Crystal record: Ba3SnO4 (I4/mmm)

This crystal was built from Ba3PtO4 (I4/mmm) by replacing Pt by Sn.

VASP relaxed the cell in r2SCAN, with PBE PAW potentials (O, Sn_d, Ba_sv_GW), a 520 eV cutoff, Gaussian smearing of 0.1 eV. That geometry also served for LDA (GPAW). A copy was also relaxed with PBEsol (VASP) and the machine-learned potential PET-MAD-S 1.6.

Computing times, on virtual CPUs of a shared Intel Xeon server
Method | k-points | One run
r2SCAN (VASP) | 8×8×8 | not given
r2SCAN (GPAW) | 8×8×8 | 5.4 min on 8 CPUs
PBEsol (VASP) | 8×8×8 | not given
LDA (GPAW) | 8×8×8 | 6.1 min on 2 CPUs
LAK (VASP) | 8×8×8 | not given
v2-sregTM (VASP) | 8×8×8 | not given
PET-MAD-S 1.6 | n/a | under 1 s on 1 CPU
One run is the wall time to compute the 8-atom cell from scratch, at fixed geometry with those k-points, plus any analysis of its bands, orbitals and charges, which differs between methods.

A machine-learned potential finds that this structure, once disturbed, distorts and gains at least 287 meV per atom. The density of states is a broadened average over interpolated bands, and can be 20% or more from the value at the Fermi level itself.

Property | r2SCAN | PBEsol | PET-MAD-S 1.6 | LDA
Formation energy (eV/atom) | −2.224 | −2.117 | n/a | n/a
Volume per atom (Å³) | 19.80 | 19.26 | 20.12 | n/a
Density of states at E_F (states/eV per atom) | 0.20 | 0.24 | n/a | 0.29

It has no band gap in r2SCAN.

At 0 K, PET-MAD-S 1.6 finds it unstable, with imaginary vibration at the zone centre (down to 365i cm⁻¹).

The crystal is tetragonal (I4/mmm). Its primitive cell in extended XYZ format, in Å:
8
Lattice="-3.2761 3.2761 3.6893 3.2761 -3.2761 3.6893 3.2761 3.2761 -3.6893" pbc="T T T"
O 1.771 1.771 0
O 1.505 1.505 3.689
O 1.505 -1.505 3.689
O -1.505 1.505 3.689
Ba 0 0 0
Ba 0 3.276 1.845
Ba 3.276 0 1.845
Sn 0 0 3.689